Relaxed structures from a DFT study of interstitial Cu in TeO2 (P41212)

They can include metastable forms and reference structures, such as a clean host or a free molecule. Learned potentials proposed many of the starting structures, and made any amorphous part.

A periodic cell (CuO32Te16, charge +1), relaxed in r2SCAN:
49
Lattice="-9.6885 0 0 0 -9.6885 0 -4.8443 -4.8443 7.7035" pbc="T T T"
O -7.999 -1.168 0.506
O -3.032 -1.202 0.487
O -8.061 -6.099 0.558
O -3.191 -6.09 0.554
Cu -5.246 -6.823 1.027
O -9.17 -8.496 1.448
O -4.117 -8.515 1.362
O -9.005 -3.606 1.414
O -4.19 -3.533 1.38
Te -7.438 -2.288 1.916
Te -7.638 -7.267 1.976
Te -2.417 -7.081 1.961
Te -2.555 -2.306 1.967
O -6.17 -10.335 2.422
O -10.998 -5.429 2.42
O -11.007 -10.402 2.48
O -6.069 -5.661 2.479
O -8.564 -11.483 3.346
O -3.749 -11.468 3.319
O -8.686 -6.602 3.396
O -3.62 -6.644 3.353
Te -5.008 -9.84 3.816
Te -4.932 -4.986 3.828
Te -9.836 -9.858 3.85
Te -9.872 -4.928 3.875
O -11.408 -8.5 4.349
O -6.554 -8.448 4.313
O -6.556 -3.728 4.321
O -11.471 -3.61 4.349
O -5.58 -10.939 5.236
O -10.36 -10.92 5.308
O -5.387 -6.074 5.298
O -10.481 -6.021 5.27
Te -7.121 -12.297 5.738
Te -12.033 -7.391 5.728
Te -7.048 -7.341 5.748
Te -11.977 -12.233 5.82
O -8.354 -8.916 6.237
O -8.382 -4.28 6.236
O -13.191 -9.059 6.313
O -13.227 -4.151 6.328
O -5.986 -12.815 7.149
O -10.776 -12.815 7.175
O -5.934 -7.919 7.156
O -10.839 -7.847 7.154
Te -14.432 -14.44 7.647
Te -9.586 -9.367 7.587
Te -14.407 -9.535 7.676
Te -9.457 -4.864 7.671

A periodic cell (CuO32Te16, charge +3), relaxed in r2SCAN:
49
Lattice="-9.6885 0 0 0 -9.6885 0 -4.8443 -4.8443 7.7035" pbc="T T T"
Cu -4.765 -6.87 0.281
O -7.968 -5.944 0.528
O -7.978 -1.055 0.562
O -3.073 -1.097 0.561
O -3.238 -5.998 0.833
O -4.202 -8.406 1.098
O -9.162 -8.334 1.422
O -9.042 -3.509 1.367
O -4.319 -3.405 1.394
Te -7.535 -7.15 1.919
Te -7.443 -2.265 1.894
Te -2.518 -2.258 1.987
Te -2.3 -7.115 2.125
O -10.912 -10.435 2.446
O -6.07 -10.373 2.367
O -5.982 -5.658 2.386
O -10.924 -5.526 2.451
O -8.496 -11.463 3.4
O -3.641 -11.448 3.395
O -8.527 -6.548 3.405
O -3.514 -6.738 3.53
Te -5.037 -9.826 3.831
Te -4.965 -4.984 3.803
Te -9.781 -9.882 3.868
Te -9.799 -4.954 3.933
O -6.615 -8.55 4.335
O -11.431 -8.509 4.278
O -6.575 -3.778 4.281
O -11.437 -3.63 4.349
O -5.594 -11.006 5.203
O -10.478 -6.113 5.245
O -5.431 -6.127 5.242
O -10.388 -10.908 5.325
Te -12.149 -7.397 5.61
Te -7.101 -12.301 5.679
Te -12.067 -12.2 5.723
Te -7.033 -7.323 5.707
O -8.527 -4.367 6.124
O -13.352 -9.016 6.164
O -8.474 -8.889 6.261
O -13.235 -4.129 6.306
O -6.056 -12.822 7.141
O -10.899 -12.777 7.181
O -11.043 -8.002 7.153
O -6.013 -7.922 7.166
Te -9.671 -9.233 7.616
Te -9.527 -4.996 7.596
Te -14.407 -14.373 7.695
Te -14.418 -9.499 7.67

A periodic cell (CuO32Te16, charge -1), relaxed in r2SCAN:
49
Lattice="-9.6885 0 0 0 -9.6885 0 -4.8443 -4.8443 7.7035" pbc="T T T"
Te -4.709 -9.552 0.034
Te -9.563 -4.709 0.004
Cu -5.665 -6.138 0.421
O -2.824 -5.944 0.432
O -8.012 -6.051 0.625
O -7.943 -1.095 0.572
O -3.33 -1.183 0.727
O -4.18 -8.268 1.317
O -9.17 -8.418 1.402
O -9.041 -3.515 1.381
Te -2.478 -7.087 1.869
Te -7.393 -2.303 1.91
Te -7.541 -7.268 2.004
O -4.383 -3.651 2.093
Te -2.652 -2.33 2.091
O -10.975 -10.513 2.426
O -5.946 -10.427 2.401
O -10.882 -5.498 2.434
O -6.137 -5.682 2.469
O -3.62 -6.532 3.258
O -8.433 -11.407 3.363
O -8.588 -6.639 3.442
O -3.544 -11.351 3.63
Te -4.96 -4.954 3.767
Te -9.81 -9.843 3.853
Te -4.961 -9.797 3.873
Te -9.85 -4.95 3.895
O -6.539 -8.443 4.129
O -11.515 -3.714 4.335
O -6.614 -3.649 4.281
O -11.42 -8.538 4.419
O -10.397 -11.088 5.129
O -5.631 -6.147 5.236
O -5.607 -10.854 5.29
O -10.423 -6.057 5.287
Te -7.136 -7.439 5.628
Te -7.165 -12.28 5.738
Te -12.008 -12.196 5.719
O -8.545 -9.198 5.659
Te -11.98 -7.402 5.805
O -13.222 -4.177 6.341
O -8.405 -4.245 6.299
O -13.181 -9.064 6.355
O -6.043 -8.13 7.019
O -5.994 -12.861 7.096
O -10.837 -12.714 7.141
O -10.823 -7.782 7.236
Te -9.136 -9.105 7.643
Te -14.419 -14.43 7.663

A periodic cell (CuO32Te16, atomic moments summing to 0.8 μB), relaxed in r2SCAN:
49
Lattice="-9.6885 0 0 0 -9.6885 0 -4.8443 -4.8443 7.7035" pbc="T T T"
Te -4.677 -9.635 0.011
O -7.956 -1.098 0.546
O -3.047 -6.055 0.555
O -8.06 -5.99 0.572
O -3.253 -1.238 0.633
Cu -5.181 -6.532 0.721
O -4.176 -8.372 1.347
O -9.153 -8.412 1.406
O -9.094 -3.494 1.364
Te -7.561 -7.204 1.92
O -4.331 -3.524 1.884
Te -7.434 -2.295 1.905
Te -2.416 -7.122 1.965
Te -2.629 -2.325 2.079
O -10.988 -10.418 2.42
O -6.001 -10.439 2.391
O -6.039 -5.684 2.439
O -10.929 -5.487 2.436
O -8.489 -11.419 3.356
O -8.585 -6.585 3.381
O -3.583 -6.612 3.356
O -3.559 -11.359 3.589
Te -9.836 -9.831 3.825
Te -4.993 -9.803 3.847
Te -4.94 -4.993 3.819
Te -9.85 -4.942 3.887
O -6.546 -8.409 4.126
O -6.581 -3.701 4.305
O -11.444 -8.522 4.391
O -11.489 -3.68 4.356
O -10.389 -10.999 5.189
O -5.641 -10.862 5.265
O -10.415 -6.075 5.266
O -5.497 -6.13 5.253
Te -7.154 -7.399 5.605
Te -7.153 -12.297 5.738
Te -11.976 -12.184 5.757
O -8.519 -9.013 5.761
Te -12.027 -7.38 5.756
O -13.269 -8.997 6.302
O -8.377 -4.278 6.294
O -13.227 -4.151 6.328
O -5.987 -12.817 7.122
O -10.787 -12.743 7.141
O -6.137 -8.078 7.051
O -10.884 -7.835 7.216
Te -9.339 -9.121 7.632
Te -14.419 -14.413 7.657
Te -14.455 -9.516 7.681

A periodic cell (CuO32Te16, charge +2, atomic moments summing to 0.9 μB), relaxed in r2SCAN:
49
Lattice="-9.6885 0 0 0 -9.6885 0 -4.8443 -4.8443 7.7035" pbc="T T T"
Cu -4.788 -6.919 0.254
O -7.953 -5.95 0.531
O -3.007 -1.126 0.516
O -7.985 -1.059 0.557
O -3.212 -6.004 0.757
O -4.185 -8.46 1.181
O -9.141 -8.34 1.41
O -9.05 -3.509 1.374
O -4.296 -3.362 1.387
Te -7.516 -7.146 1.927
Te -7.444 -2.258 1.903
Te -2.524 -2.274 1.976
Te -2.334 -7.084 2.062
O -6.093 -10.369 2.391
O -5.998 -5.652 2.4
O -10.912 -5.503 2.427
O -10.914 -10.428 2.451
O -8.502 -11.459 3.398
O -3.647 -11.414 3.37
O -8.536 -6.547 3.39
O -3.53 -6.696 3.473
Te -5.03 -9.826 3.834
Te -4.953 -5.006 3.811
Te -9.805 -9.876 3.882
Te -9.818 -4.944 3.913
O -6.621 -8.55 4.342
O -11.445 -8.529 4.326
O -6.573 -3.776 4.303
O -11.475 -3.666 4.334
O -5.572 -11.003 5.215
O -10.461 -6.109 5.231
O -5.421 -6.143 5.243
O -10.384 -10.954 5.315
Te -12.127 -7.375 5.637
Te -7.103 -12.297 5.689
Te -12.073 -12.245 5.735
Te -7.063 -7.338 5.716
O -13.309 -9.017 6.216
O -8.51 -4.326 6.16
O -8.488 -8.866 6.256
O -13.295 -4.141 6.274
O -10.93 -12.856 7.158
O -6.059 -12.815 7.155
O -10.996 -7.864 7.162
O -6.019 -7.943 7.162
Te -9.697 -9.206 7.624
Te -9.482 -4.994 7.634
Te -14.42 -14.377 7.7
Te -14.416 -9.506 7.678

A periodic cell (CuO32Te16, charge +3), relaxed in r2SCAN:
49
Lattice="-9.6885 0 0 0 -9.6885 0 -4.8443 -4.8443 7.7035" pbc="T T T"
Te -9.621 -9.625 0.037
Te -4.641 -9.52 0.07
Te -4.585 -4.81 0.056
Te -9.696 -4.742 0.123
O -7.97 -1.249 0.436
O -8.041 -6.043 0.487
O -2.984 -6.004 0.513
O -3.165 -1.155 0.534
O -8.974 -8.509 1.408
O -4.149 -3.588 1.429
O -4.109 -8.357 1.461
O -8.968 -3.654 1.471
Te -7.354 -7.189 1.816
Te -7.35 -2.262 1.903
Te -2.591 -2.31 1.927
Te -2.505 -7.136 1.961
O -10.785 -5.402 2.261
O -6.087 -10.362 2.38
O -10.911 -10.344 2.359
O -6.08 -5.587 2.354
O -8.502 -11.405 3.306
O -8.48 -6.616 3.299
O -3.642 -11.442 3.375
O -3.539 -6.487 3.381
Te -9.543 -5.025 3.635
Te -9.771 -9.873 3.768
Te -5.074 -4.998 3.835
Te -5.01 -9.87 3.866
O -6.707 -3.791 4.339
O -11.55 -8.709 4.379
O -6.623 -8.641 4.407
O -11.472 -3.715 4.634
O -10.45 -6.116 4.962
O -5.49 -11.078 5.224
O -10.31 -11.038 5.196
O -5.502 -6.203 5.229
Cu -11.979 -5.244 5.51
Te -7.108 -12.294 5.766
Te -7.133 -7.471 5.794
Te -11.932 -11.97 5.856
Te -12.068 -7.737 5.863
O -13.428 -8.997 6.299
O -8.429 -9.041 6.294
O -13.299 -4.213 6.281
O -8.443 -4.154 6.311
O -5.96 -12.868 7.169
O -10.885 -8.092 7.23
O -10.941 -12.62 7.322
O -6.06 -7.96 7.294

A periodic cell (CuO32Te16, charge +2, atomic moments summing to 0.9 μB), relaxed in r2SCAN:
49
Lattice="-9.6885 0 0 0 -9.6885 0 -4.8443 -4.8443 7.7035" pbc="T T T"
Te -4.676 -9.553 0.117
Te -4.662 -4.623 0.052
Te -9.567 -4.543 0.063
Te -9.503 -9.759 0.196
O -8.11 -6.119 0.518
O -3.107 -5.989 0.535
O -7.919 -1.182 0.565
O -3.159 -1.162 0.588
O -4.124 -8.429 1.508
O -4.16 -3.567 1.544
O -8.941 -3.548 1.537
O -9.079 -8.568 1.61
Te -7.428 -7.132 1.943
Te -2.555 -7.052 1.981
Te -2.601 -2.267 2.024
Te -7.348 -2.269 2.062
O -6.204 -5.5 2.446
O -10.945 -10.309 2.499
O -6.074 -10.293 2.487
O -10.971 -5.45 2.495
O -8.52 -11.305 3.372
O -8.571 -6.664 3.37
O -3.735 -6.515 3.361
O -3.669 -11.381 3.461
Te -9.77 -9.626 3.776
Te -5.033 -4.98 3.833
Te -4.962 -9.7 3.886
Te -9.739 -5.017 3.852
O -6.732 -3.567 4.318
O -11.424 -8.462 4.384
O -6.562 -8.477 4.426
O -11.272 -3.567 4.383
O -10.227 -10.775 5.312
O -5.536 -10.824 5.325
O -10.333 -6.055 5.308
O -5.53 -6.03 5.299
Te -11.597 -12.043 5.747
Te -7.383 -12.285 5.791
Te -11.906 -7.345 5.832
Te -7.106 -7.34 5.839
Cu -4.443 -12.122 6.161
O -13.198 -8.956 6.39
O -8.31 -8.938 6.405
O -8.362 -4.216 6.373
O -13.283 -13.746 6.579
O -6.022 -12.746 7.048
O -10.635 -12.632 7.226
O -10.765 -7.862 7.239
O -5.914 -7.77 7.26

A periodic cell (CuO32Te16, charge +2, atomic moments summing to 1 μB), relaxed in r2SCAN:
49
Lattice="-9.6885 0 0 0 -9.6885 0 -4.8443 -4.8443 7.7035" pbc="T T T"
Te -9.562 -9.647 0.117
O -8.017 -6.115 0.448
O -3.178 -1.161 0.413
O -3.221 -6.084 0.45
O -8.123 -1.318 0.666
O -4.328 -8.515 1.388
O -4.148 -3.592 1.413
O -8.976 -8.533 1.505
O -9.071 -3.719 1.536
Te -2.706 -7.185 1.881
Te -7.44 -7.118 1.93
Te -2.633 -2.26 1.895
Te -7.518 -2.376 2.113
O -11.008 -10.235 2.336
O -11.162 -5.582 2.422
O -6.29 -10.397 2.531
O -6.288 -5.439 2.487
O -3.782 -11.359 3.251
O -3.902 -6.705 3.261
O -8.673 -6.637 3.288
O -8.707 -11.546 3.539
Te -9.938 -5.089 3.747
Te -5.037 -9.734 3.753
Te -9.973 -9.63 3.787
Te -5.01 -5.043 3.818
O -11.533 -8.445 4.329
O -11.597 -3.603 4.297
O -6.633 -8.508 4.355
O -6.456 -3.547 4.396
O -10.609 -10.79 5.156
O -5.353 -10.83 5.305
O -10.421 -6.098 5.253
O -5.568 -6.086 5.278
Cu -9.511 -12.301 5.373
Te -12.329 -12.362 5.764
Te -6.815 -12.075 5.817
Te -12.023 -7.373 5.835
Te -7.146 -7.397 5.789
O -8.437 -9.026 6.275
O -8.473 -4.064 6.258
O -13.225 -8.966 6.369
O -13.136 -4.334 6.446
O -10.76 -12.685 6.838
O -5.804 -12.738 7.23
O -10.821 -7.87 7.193
O -6.014 -7.928 7.209
Te -9.571 -14.49 7.647
Te -14.427 -9.537 7.702
Te -9.596 -9.506 7.679

A periodic cell (CuO32Te16, charge +1), relaxed in r2SCAN:
49
Lattice="-9.6885 0 0 0 -9.6885 0 -4.8443 -4.8443 7.7035" pbc="T T T"
Te -9.62 -9.533 0.049
O -7.897 -5.982 0.43
O -3.236 -5.933 0.446
O -8.016 -1.117 0.54
O -3.108 -1.099 0.507
O -9.051 -8.351 1.426
O -4.275 -8.407 1.372
O -9.015 -3.561 1.36
O -4.252 -3.51 1.378
Te -2.758 -7.134 1.814
Te -7.309 -7.04 1.881
Te -7.402 -2.314 1.86
Te -2.633 -2.292 1.892
O -6.184 -10.379 2.444
O -6.136 -5.435 2.41
O -10.925 -10.453 2.479
O -10.951 -5.526 2.463
Cu -10.151 -7.635 3.094
O -3.735 -11.424 3.314
O -3.79 -6.608 3.288
O -8.498 -6.53 3.26
O -8.535 -11.613 3.351
Te -5.038 -9.847 3.84
Te -9.733 -10.071 3.886
Te -5.017 -4.974 3.873
Te -9.963 -4.795 3.887
O -6.669 -8.577 4.357
O -11.397 -8.485 4.404
O -11.593 -3.7 4.357
O -6.609 -3.734 4.404
O -5.524 -6.159 5.24
O -10.395 -11.094 5.317
O -5.519 -10.982 5.269
O -10.387 -6.032 5.254
Te -7.162 -7.407 5.744
Te -12.09 -12.261 5.82
Te -7.149 -12.249 5.773
Te -12.051 -7.35 5.764
O -13.298 -8.96 6.241
O -8.554 -8.934 6.242
O -13.389 -4.147 6.297
O -8.514 -4.12 6.263
O -10.979 -12.885 7.201
O -6.101 -12.783 7.245
O -6.074 -7.996 7.174
O -10.955 -7.819 7.231
Te -9.608 -14.431 7.658
Te -14.409 -9.533 7.664
Te -9.661 -9.463 7.664

A periodic cell (CuO32Te16, charge -1), relaxed in r2SCAN:
49
Lattice="-9.6885 0 0 0 -9.6885 0 -4.8443 -4.8443 7.7035" pbc="T T T"
Te -4.696 -9.531 0.036
Te -4.336 -4.3 0.007
Te -9.549 -4.687 0.084
Cu -5.781 -6.117 0.41
O -2.827 -5.909 0.449
O -7.971 -6.023 0.705
O -3.268 -1.155 0.668
O -7.939 -1.022 0.654
O -4.156 -8.251 1.315
O -9.206 -8.324 1.401
O -9.037 -3.473 1.448
Te -2.466 -7.074 1.869
Te -7.366 -2.247 1.965
Te -7.561 -7.292 2.066
O -4.446 -3.788 2.129
Te -2.468 -2.168 2.073
O -10.885 -10.483 2.37
O -5.901 -10.383 2.428
O -10.846 -5.504 2.448
O -6.114 -5.785 2.545
O -3.578 -6.514 3.277
O -8.349 -11.342 3.454
O -8.577 -6.641 3.514
O -3.501 -11.31 3.566
Te -4.892 -4.899 3.687
Te -4.921 -9.771 3.911
Te -9.842 -4.952 3.935
Te -9.713 -9.76 4.042
O -6.508 -8.457 4.254
O -6.601 -3.648 4.273
O -11.533 -3.754 4.359
O -11.402 -8.56 4.511
O -10.418 -11.146 5.088
O -5.551 -10.886 5.293
O -10.411 -6.064 5.329
O -5.595 -6.124 5.359
Te -7.146 -12.261 5.716
Te -12.029 -12.218 5.723
O -8.683 -9.277 5.654
Te -7.014 -7.326 5.699
Te -11.977 -7.383 5.856
O -8.427 -4.23 6.275
O -13.196 -9.028 6.42
O -13.23 -4.157 6.37
O -6.019 -12.858 7.11
O -6.06 -8.121 7.144
O -10.874 -12.731 7.16
O -10.854 -7.75 7.317
Te -14.425 -14.392 7.701

A periodic cell (CuO32Te16, charge -1), relaxed in r2SCAN:
49
Lattice="-9.6885 0 0 0 -9.6885 0 -4.8443 -4.8443 7.7035" pbc="T T T"
Te -8.998 -4.32 0.046
O -7.768 -5.964 0.435
O -3.122 -1.061 0.525
O -3.147 -5.926 0.611
O -8.128 -1.201 0.663
O -8.989 -8.336 1.35
O -4.272 -3.442 1.349
O -4.183 -8.338 1.365
Te -7.388 -7.106 1.903
Te -2.59 -2.248 1.883
Te -2.531 -7.119 1.978
O -9.124 -3.659 2.007
Te -7.421 -2.251 2.073
O -10.821 -10.402 2.376
O -6.158 -10.382 2.438
O -6.083 -5.49 2.424
O -11.099 -5.477 2.546
O -8.554 -6.535 3.246
O -3.635 -11.35 3.331
O -3.717 -6.642 3.382
O -8.425 -11.337 3.579
Te -9.784 -9.765 3.809
Te -9.845 -4.9 3.831
Te -4.972 -4.93 3.818
Te -4.939 -9.741 3.86
O -11.333 -8.298 4.014
O -6.587 -3.639 4.295
O -11.398 -3.515 4.305
O -6.582 -8.421 4.381
O -5.541 -10.955 5.162
O -10.508 -6.047 5.242
O -10.459 -10.729 5.279
O -5.537 -5.994 5.255
O -3.574 -9.176 5.587
Te -12.044 -7.44 5.556
Te -7.088 -12.194 5.734
Te -11.996 -12.179 5.76
Te -7.146 -7.269 5.759
O -13.172 -4.187 6.294
O -8.393 -4.136 6.279
O -8.287 -9.014 6.386
O -10.849 -8.063 6.913
O -5.945 -12.794 7.094
O -10.8 -12.708 7.12
O -6.049 -7.711 7.194
Cu -6.399 -9.904 7.641
Te -9.632 -9.463 7.649
Te -14.368 -14.37 7.679
Te -9.555 -14.322 7.67

A periodic cell (CuO64Te32, charge +1), relaxed in r2SCAN:
97
Lattice="0 9.6885 -7.7035 9.6885 0 -7.7035 -9.6885 0 -7.7035" pbc="T T T"
O -1.299 9.015 -20.638
O 1.144 7.95 -19.742
Te 4.668 9.579 -19.276
Te -0.169 9.569 -19.234
O -1.71 6.026 -18.742
O 4.113 8.447 -17.872
O -0.694 8.456 -17.815
Te 2.511 7.187 -17.389
Te -2.279 7.132 -17.328
O -3.555 5.513 -16.813
O 1.306 5.521 -16.762
O 3.685 6.71 -15.951
O -1.139 6.628 -15.915
Te 4.937 5.209 -15.499
Te -4.691 4.987 -15.404
Te 0.105 5.019 -15.394
Te -4.615 9.671 -15.409
O -3.109 3.685 -14.894
O -3.048 8.494 -14.89
O 1.726 8.541 -14.889
O -7.989 8.562 -14.873
O 6.624 8.576 -14.896
O 1.623 3.628 -14.806
O 0.491 1.229 -13.954
O -4.161 6.114 -13.985
O 0.652 6.119 -13.964
O 5.467 6.211 -14.011
Te -2.582 2.585 -13.46
Te -7.437 7.427 -13.478
Te 2.264 7.42 -13.476
Te 7.133 7.45 -13.471
Te 2.019 2.427 -13.409
Te -2.553 7.378 -13.425
O -6.15 4.188 -12.971
O 3.564 9.018 -12.967
O -6.153 9.059 -12.981
O 3.619 4.02 -12.903
O -1.352 4.235 -12.941
O -1.264 8.997 -12.93
O -3.74 3.108 -12.061
O -3.722 7.967 -12.081
O 5.998 7.961 -12.055
O 0.988 3.063 -11.974
O 6.078 3.062 -12.018
O 1.16 7.946 -12.045
Te -5 4.711 -11.578
Te 4.698 9.538 -11.555
Te -0.107 9.573 -11.564
Te -0.219 4.746 -11.523
Te 4.724 4.677 -11.513
Te 9.589 4.726 -11.505
O -6.629 6.03 -11.05
O -1.739 6.149 -11.091
O -6.602 1.165 -11.012
O -1.726 1.218 -11.034
O 3.076 1.181 -11.025
O 3.113 5.954 -11.049
O 4.17 8.391 -10.158
O -5.541 3.627 -10.134
O 4.216 3.568 -10.082
O 9.021 3.605 -10.117
O -0.837 3.707 -10.079
O -0.609 8.488 -10.099
Te -7.12 2.296 -9.608
Te -2.316 2.274 -9.584
Te 2.565 2.299 -9.594
Te 7.394 2.283 -9.629
Te 2.578 7.102 -9.643
Te -2.238 7.24 -9.629
O -3.527 5.623 -9.153
O -3.52 0.572 -9.122
O -8.416 0.708 -9.061
O 1.265 0.7 -9.101
O 6.092 0.696 -9.13
O 1.284 5.5 -9.11
O 3.676 1.749 -8.176
O 8.512 1.727 -8.217
O -5.941 1.752 -8.222
O -1.138 1.785 -8.199
O -1.122 6.644 -8.237
O 3.7 6.597 -8.219
Te -9.612 0.109 -7.747
Te 0.134 0.158 -7.693
Te 4.987 0.163 -7.696
Te 0.137 5.008 -7.703
O 1.711 3.681 -7.18
O -3.138 3.636 -7.101
Cu -5.261 2.915 -6.683
O -4.144 1.18 -6.321
O 0.656 1.267 -6.26
O 5.519 1.278 -6.277
O 0.669 6.127 -6.278
Te 2.266 2.574 -5.761
Te -2.402 2.619 -5.704
O -1.24 4.212 -5.242
O 1.138 3.104 -4.342
O -1.718 1.172 -3.333

A periodic cell (CuO64Te32, charge +3), relaxed in r2SCAN:
97
Lattice="0 9.6885 -7.7035 9.6885 0 -7.7035 -9.6885 0 -7.7035" pbc="T T T"
O -1.183 8.974 -20.685
O 1.245 7.934 -19.702
Te 4.665 9.533 -19.252
Te -0.11 9.54 -19.219
O -1.726 5.972 -18.76
O 4.081 8.381 -17.877
O -0.665 8.387 -17.85
Te 2.426 7.156 -17.489
Te -2.292 7.087 -17.352
O -3.583 5.495 -16.851
O 1.18 5.542 -16.879
O 3.533 6.567 -15.969
O -1.204 6.59 -15.899
Te 4.887 5.305 -15.504
Te -4.655 9.521 -15.486
Te 0.128 0.159 -15.406
Te -4.691 4.978 -15.414
Te 0.099 5.018 -15.402
O -3.093 3.72 -14.885
O 1.723 3.715 -14.882
O -7.954 8.564 -14.864
O 1.756 8.576 -14.891
O 6.659 8.623 -14.889
O -3.088 8.546 -14.828
O 0.579 1.301 -13.966
O -4.169 6.136 -14.008
O 0.658 6.155 -14.01
O 5.39 6.27 -14.025
Te 2.173 2.529 -13.482
Te -2.573 2.586 -13.475
Te -7.4 7.395 -13.502
Te 2.273 7.435 -13.487
Te 7.187 7.51 -13.473
Te -2.564 7.339 -13.409
O -6.092 4.13 -12.978
O 3.654 4.062 -13.011
O -1.293 4.209 -12.968
O -6.055 8.989 -13.026
O 3.57 9.019 -12.961
O -1.269 8.989 -12.931
O 1.158 7.942 -12.05
O 6.057 8.012 -12.053
O -3.678 3.118 -12.024
O 1.121 3.107 -12.034
O -3.685 7.9 -12.024
O 6.068 2.972 -11.944
Te -4.985 4.678 -11.568
Te -0.16 4.714 -11.556
Te 4.682 4.666 -11.557
Te -0.085 9.551 -11.592
Te 4.699 9.559 -11.55
Te 9.592 4.714 -11.487
O -1.724 1.133 -11.07
O 3.086 1.125 -11.06
O -6.674 5.982 -11.101
O 3.112 5.957 -11.086
O -1.721 6.088 -11.071
O -6.606 1.195 -11.015
O 4.162 8.39 -10.17
O -5.546 3.638 -10.087
O -0.765 3.601 -10.141
O 4.148 3.552 -10.137
O 9.041 3.581 -10.113
O -0.593 8.474 -10.111
Te -7.223 2.343 -9.675
Te -2.244 2.255 -9.655
Te 2.571 7.087 -9.661
Te -2.173 7.258 -9.659
Te 2.555 2.261 -9.639
Te 7.387 2.277 -9.612
O -3.633 0.54 -9.177
O 6.086 0.691 -9.153
O -8.376 0.727 -9.065
O 1.238 0.654 -9.14
O 1.289 5.484 -9.126
O -3.596 5.632 -9.149
O -1.168 1.737 -8.214
O 3.666 1.727 -8.212
O 8.511 1.724 -8.203
O -6.099 1.814 -8.19
O -1.128 6.621 -8.237
O 3.708 6.598 -8.24
Te 0.14 0.127 -7.698
Te 4.985 0.183 -7.697
Te 0.162 5.001 -7.701
Cu -4.738 2.806 -7.444
O 1.733 3.7 -7.179
O -3.183 3.629 -6.937
O -4.249 1.26 -6.532
O 0.637 1.28 -6.282
O 5.5 1.327 -6.295
O 0.661 6.133 -6.271
Te 2.269 2.557 -5.782
Te -2.355 2.544 -5.542
O -1.249 4.128 -5.228
O 1.16 3.099 -4.345
O -1.707 1.197 -3.348

A periodic cell (CuO64Te32, charge -1), relaxed in r2SCAN:
97
Lattice="0 9.6885 -7.7035 9.6885 0 -7.7035 -9.6885 0 -7.7035" pbc="T T T"
O -1.246 8.963 -20.655
O 1.178 7.915 -19.778
Te -0.148 9.536 -19.255
O -1.746 6.033 -18.765
O 4.217 8.43 -17.853
O -0.682 8.42 -17.836
Te -2.264 7.128 -17.32
Te 2.625 7.156 -17.292
O -3.507 5.499 -16.797
O 1.414 5.489 -16.698
O -1.065 6.574 -15.951
O 3.785 6.795 -15.864
Te -4.676 4.983 -15.416
Te 0.153 4.997 -15.39
Cu 3.874 3.679 -15.118
O -3.074 3.665 -14.894
O -7.92 8.577 -14.885
O 1.748 3.588 -14.766
O 1.75 8.548 -14.828
O -3.096 8.614 -14.846
O 6.409 8.489 -14.676
O 0.572 1.218 -13.972
O -4.148 6.141 -14.038
O 0.664 6.094 -13.946
Te -2.542 2.528 -13.489
Te -7.426 7.387 -13.51
Te -2.519 7.424 -13.48
Te 2.175 2.36 -13.376
Te 2.307 7.395 -13.449
O 5.358 6.068 -13.342
Te 7.014 7.35 -13.297
O -6.117 4.141 -13.026
O -1.182 4.109 -13.036
O -6.055 9.011 -12.982
O 3.562 3.99 -12.898
O 3.688 8.919 -12.94
O -1.25 8.997 -12.944
O -3.6 3.118 -12.056
O 6.092 3.159 -12.129
O 1.093 2.933 -11.958
O -3.639 7.903 -12.047
O 1.2 7.964 -12.031
O 6.146 8.08 -11.781
Te -4.949 4.709 -11.579
Te -0.096 4.679 -11.608
Te 4.746 4.689 -11.608
Te -4.97 9.559 -11.555
Te -0.12 9.547 -11.528
Te 4.694 9.575 -11.482
O -1.542 6.157 -11.327
O -1.712 1.188 -11.068
O 3.111 6.045 -11.101
O 3.133 1.121 -11.026
O -6.536 5.993 -10.974
O -5.554 3.47 -10.301
O 4.161 3.505 -10.131
O 9.023 3.601 -10.125
O -0.775 3.688 -10.149
O -0.668 8.471 -10.112
O 4.123 8.47 -10.073
O -3.529 5.324 -9.766
Te -2.33 6.958 -9.795
Te -7.169 2.311 -9.721
Te -2.288 2.301 -9.651
Te 2.553 7.098 -9.651
Te 7.392 2.249 -9.61
Te 2.631 2.313 -9.622
O -3.583 0.642 -9.157
O 1.323 5.439 -9.176
O 1.298 0.629 -9.099
O -8.431 0.677 -9.097
O 6.159 0.646 -9.024
O -1.16 6.402 -8.42
O -1.145 1.738 -8.267
O -6.027 1.818 -8.276
O 8.556 1.737 -8.218
O 3.708 1.766 -8.179
O 3.699 6.562 -8.248
Te 0.161 4.948 -7.769
Te -9.581 0.095 -7.739
Te 0.16 0.146 -7.701
Te -4.655 0.15 -7.691
Te -4.247 5.434 -7.701
Te 4.965 0.14 -7.636
O 1.792 3.693 -7.213
O -2.818 3.789 -7.244
O -4.141 1.417 -6.397
O 0.679 6.158 -6.399
O 0.646 1.314 -6.309
O 5.483 1.301 -6.24
Te -2.451 2.621 -5.829
Te 2.324 2.585 -5.796
O -1.181 4.205 -5.259
O 1.192 3.128 -4.354
Te -0.088 4.703 -3.824
O 2.991 1.099 -3.373
O -1.749 1.165 -3.334
